Relaxed structures: TaZn3

In TaZn3, every Ta atom was replaced by Ti, Mo or Hf. Each began in the structure of TaZn3, and the atoms and the lattice relaxed within its symmetry.

TaZn3 (P4/mmm), relaxed in LDA (GPAW):
{"group": "P4/mmm", "cell": {"a": 2.818, "c": 7.064}, "sites": [["Ta", "1a", 0, 0, 0], ["Zn", "1b", 0, 0, 0.5], ["Zn", "2h", 0.5, 0.5, 0.2702]]}

TaZn3 (P4/mmm), relaxed in vdW-DF3-opt2 (Quantum ESPRESSO):
{"group": "P4/mmm", "cell": {"a": 2.853, "c": 7.215}, "sites": [["Ta", "1a", 0, 0, 0], ["Zn", "1b", 0, 0, 0.5], ["Zn", "2h", 0.5, 0.5, 0.2688]]}

TaZn3 (P4/mmm), relaxed in r2SCAN+SOC (our DFT code):
{"group": "P4/mmm", "cell": {"a": 2.867, "c": 7.19}, "sites": [["Ta", "1a", 0, 0, 0], ["Zn", "1b", 0, 0, 0.5], ["Zn", "2h", 0.5, 0.5, 0.2693]]}

TaZn3 (P4/mmm), relaxed in HSEsol+SOC (our DFT code):
{"group": "P4/mmm", "cell": {"a": 2.859, "c": 7.17}, "sites": [["Ta", "1a", 0, 0, 0], ["Zn", "1b", 0, 0, 0.5], ["Zn", "2h", 0.5, 0.5, 0.2686]]}

TiZn3 (P4/mmm), relaxed in r2SCAN (our DFT code):
{"group": "P4/mmm", "cell": {"a": 2.844, "c": 7.18}, "sites": [["Ti", "1a", 0, 0, 0], ["Zn", "1b", 0, 0, 0.5], ["Zn", "2h", 0.5, 0.5, 0.2631]]}

TiZn3 (P4/mmm), relaxed in PBEsol (our DFT code):
{"group": "P4/mmm", "cell": {"a": 2.813, "c": 7.204}, "sites": [["Ti", "1a", 0, 0, 0], ["Zn", "1b", 0, 0, 0.5], ["Zn", "2h", 0.5, 0.5, 0.2619]]}

TiZn3 (P4/mmm), relaxed in LDA (GPAW):
{"group": "P4/mmm", "cell": {"a": 2.77, "c": 7.118}, "sites": [["Ti", "1a", 0, 0, 0], ["Zn", "1b", 0, 0, 0.5], ["Zn", "2h", 0.5, 0.5, 0.2631]]}

TiZn3 (P4/mmm), relaxed in vdW-DF3-opt2 (Quantum ESPRESSO):
{"group": "P4/mmm", "cell": {"a": 2.81, "c": 7.261}, "sites": [["Ti", "1a", 0, 0, 0], ["Zn", "1b", 0, 0, 0.5], ["Zn", "2h", 0.5, 0.5, 0.2613]]}

TiZn3 (P4/mmm), relaxed in r2SCAN+SOC (our DFT code):
{"group": "P4/mmm", "cell": {"a": 2.842, "c": 7.184}, "sites": [["Ti", "1a", 0, 0, 0], ["Zn", "1b", 0, 0, 0.5], ["Zn", "2h", 0.5, 0.5, 0.2631]]}

TiZn3 (P4/mmm), relaxed in HSEsol+SOC (our DFT code):
{"group": "P4/mmm", "cell": {"a": 2.81, "c": 7.321}, "sites": [["Ti", "1a", 0, 0, 0], ["Zn", "1b", 0, 0, 0.5], ["Zn", "2h", 0.5, 0.5, 0.2591]]}

TiZn3 (P4/mmm), relaxed in HSE06 (our DFT code):
{"group": "P4/mmm", "cell": {"a": 2.848, "c": 7.417}, "sites": [["Ti", "1a", 0, 0, 0], ["Zn", "1b", 0, 0, 0.5], ["Zn", "2h", 0.5, 0.5, 0.2577]]}

MoZn3 (P4/mmm), relaxed in PBEsol (our DFT code):
{"group": "P4/mmm", "cell": {"a": 2.645, "c": 8.05}, "sites": [["Mo", "1a", 0, 0, 0], ["Zn", "1b", 0, 0, 0.5], ["Zn", "2h", 0.5, 0.5, 0.2552]]}

MoZn3 (P4/mmm), relaxed in LDA (GPAW):
{"group": "P4/mmm", "cell": {"a": 2.621, "c": 7.897}, "sites": [["Mo", "1a", 0, 0, 0], ["Zn", "1b", 0, 0, 0.5], ["Zn", "2h", 0.5, 0.5, 0.257]]}

MoZn3 (P4/mmm), relaxed in vdW-DF3-opt2 (Quantum ESPRESSO):
{"group": "P4/mmm", "cell": {"a": 2.655, "c": 8.061}, "sites": [["Mo", "1a", 0, 0, 0], ["Zn", "1b", 0, 0, 0.5], ["Zn", "2h", 0.5, 0.5, 0.2559]]}

MoZn3 (P4/mmm), relaxed in r2SCAN+SOC (our DFT code):
{"group": "P4/mmm", "cell": {"a": 2.659, "c": 8.089}, "sites": [["Mo", "1a", 0, 0, 0], ["Zn", "1b", 0, 0, 0.5], ["Zn", "2h", 0.5, 0.5, 0.2558]]}

MoZn3 (P4/mmm), relaxed in HSEsol+SOC (our DFT code):
{"group": "P4/mmm", "cell": {"a": 2.651, "c": 8.093}, "sites": [["Mo", "1a", 0, 0, 0], ["Zn", "1b", 0, 0, 0.5], ["Zn", "2h", 0.5, 0.5, 0.2521]]}

MoZn3 (P4/mmm), relaxed in HSE06 (our DFT code):
{"group": "P4/mmm", "cell": {"a": 2.678, "c": 8.216}, "sites": [["Mo", "1a", 0, 0, 0], ["Zn", "1b", 0, 0, 0.5], ["Zn", "2h", 0.5, 0.5, 0.2499]]}

HfZn3 (P4/mmm), relaxed in PBEsol (our DFT code):
{"group": "P4/mmm", "cell": {"a": 2.95, "c": 7.138}, "sites": [["Hf", "1a", 0, 0, 0], ["Zn", "1b", 0, 0, 0.5], ["Zn", "2h", 0.5, 0.5, 0.2756]]}

HfZn3 (P4/mmm), relaxed in LDA (GPAW):
{"group": "P4/mmm", "cell": {"a": 2.915, "c": 7.019}, "sites": [["Hf", "1a", 0, 0, 0], ["Zn", "1b", 0, 0, 0.5], ["Zn", "2h", 0.5, 0.5, 0.2773]]}

HfZn3 (P4/mmm), relaxed in vdW-DF3-opt2 (Quantum ESPRESSO):
{"group": "P4/mmm", "cell": {"a": 2.961, "c": 7.157}, "sites": [["Hf", "1a", 0, 0, 0], ["Zn", "1b", 0, 0, 0.5], ["Zn", "2h", 0.5, 0.5, 0.2754]]}

HfZn3 (P4/mmm), relaxed in r2SCAN+SOC (our DFT code):
{"group": "P4/mmm", "cell": {"a": 2.969, "c": 7.158}, "sites": [["Hf", "1a", 0, 0, 0], ["Zn", "1b", 0, 0, 0.5], ["Zn", "2h", 0.5, 0.5, 0.276]]}

HfZn3 (P4/mmm), relaxed in HSEsol+SOC (our DFT code):
{"group": "P4/mmm", "cell": {"a": 2.968, "c": 7.176}, "sites": [["Hf", "1a", 0, 0, 0], ["Zn", "1b", 0, 0, 0.5], ["Zn", "2h", 0.5, 0.5, 0.273]]}

HfZn3 (P4/mmm), relaxed in HSE06 (our DFT code):
{"group": "P4/mmm", "cell": {"a": 3.004, "c": 7.302}, "sites": [["Hf", "1a", 0, 0, 0], ["Zn", "1b", 0, 0, 0.5], ["Zn", "2h", 0.5, 0.5, 0.2712]]}

MoZn3 (P4/mmm), held on the lattice of TaZn3, relaxed in r2SCAN (our DFT code):
{"group": "P4/mmm", "cell": {"a": 2.865, "c": 7.199}, "sites": [["Mo", "1a", 0, 0, 0], ["Zn", "1b", 0, 0, 0.5], ["Zn", "2h", 0.5, 0.5, 0.2603]]}

MoZn3 (P4/mmm), held on the lattice of TaZn3, relaxed in PBEsol (our DFT code):
{"group": "P4/mmm", "cell": {"a": 2.847, "c": 7.188}, "sites": [["Mo", "1a", 0, 0, 0], ["Zn", "1b", 0, 0, 0.5], ["Zn", "2h", 0.5, 0.5, 0.2588]]}

MoZn3 (P4/mmm), held on the lattice of TaZn3, relaxed in LDA (GPAW):
{"group": "P4/mmm", "cell": {"a": 2.818, "c": 7.064}, "sites": [["Mo", "1a", 0, 0, 0], ["Zn", "1b", 0, 0, 0.5], ["Zn", "2h", 0.5, 0.5, 0.2607]]}

MoZn3 (P4/mmm), held on the lattice of TaZn3, relaxed in vdW-DF3-opt2 (Quantum ESPRESSO):
{"group": "P4/mmm", "cell": {"a": 2.853, "c": 7.215}, "sites": [["Mo", "1a", 0, 0, 0], ["Zn", "1b", 0, 0, 0.5], ["Zn", "2h", 0.5, 0.5, 0.2595]]}

MoZn3 (P4/mmm), held on the lattice of TaZn3, relaxed in r2SCAN+SOC (our DFT code):
{"group": "P4/mmm", "cell": {"a": 2.866, "c": 7.19}, "sites": [["Mo", "1a", 0, 0, 0], ["Zn", "1b", 0, 0, 0.5], ["Zn", "2h", 0.5, 0.5, 0.2603]]}

MoZn3 (P4/mmm), held on the lattice of TaZn3, relaxed in HSEsol+SOC (our DFT code):
{"group": "P4/mmm", "cell": {"a": 2.858, "c": 7.172}, "sites": [["Mo", "1a", 0, 0, 0], ["Zn", "1b", 0, 0, 0.5], ["Zn", "2h", 0.5, 0.5, 0.2585]]}

MoZn3 (P4/mmm), held on the lattice of TaZn3, relaxed in HSE06 (our DFT code):
{"group": "P4/mmm", "cell": {"a": 2.873, "c": 7.364}, "sites": [["Mo", "1a", 0, 0, 0], ["Zn", "1b", 0, 0, 0.5], ["Zn", "2h", 0.5, 0.5, 0.255]]}
